Computed properties of SiNbCN (R3m)

SiNbCN was derived from TiNbCN (R3m; itself made from TiN by substitution) by replacing Ti by Si.

The geometry is from PBEsol (Quantum ESPRESSO, 40 Ry cutoff) under symmetry constraints. Values from the machine-learned potential PET-OMat-S follow a separate relaxation.

Computing times, on virtual CPUs of a shared server
Method | k-points | One run
PBEsol (Quantum ESPRESSO) | 16×16×16 | 2.3 min on 2 CPUs
PET-OMat-S | n/a | under 1 s on 1 CPU
One run is the wall time to compute the 4-atom cell from scratch, at fixed geometry with those k-points, plus any analysis of its bands, orbitals and charges, which differs between methods.

A machine-learned potential finds that this structure, once disturbed, distorts and gains at least 35 meV per atom. The density of states is a broadened average over interpolated bands, and can be 20% or more from the value at the Fermi level itself. The formation energy's elemental references include diamond-cubic C. The Fermi velocity is from interpolated bands, which at times puts it 10 to 20% too low.

Method | Formation energy (eV/atom) | Volume per atom (Å³) | Density of states at E_F (states/eV per atom) | Mean Fermi velocity (10⁵ m/s)
PBEsol | −0.430 | 9.36 | 0.15 | 4.7
PET-OMat-S | −0.202 | 9.72 | n/a | n/a

It has no band gap in PBEsol, and the states at the Fermi level are mainly Nb d.

At 0 K, PET-OMat-S finds it unstable against strain.

The crystal is trigonal (R3m). Its primitive cell in extended XYZ format, in Å:
4
Lattice="1.4371 -2.4891 0 -2.8742 0 0 0 1.6594 -5.2344" pbc="T T T"
C -1.437 -0.83 -1.544
N 0 0 -3.723
Si 0 -1.659 -2.555
Nb 0 0 -0.03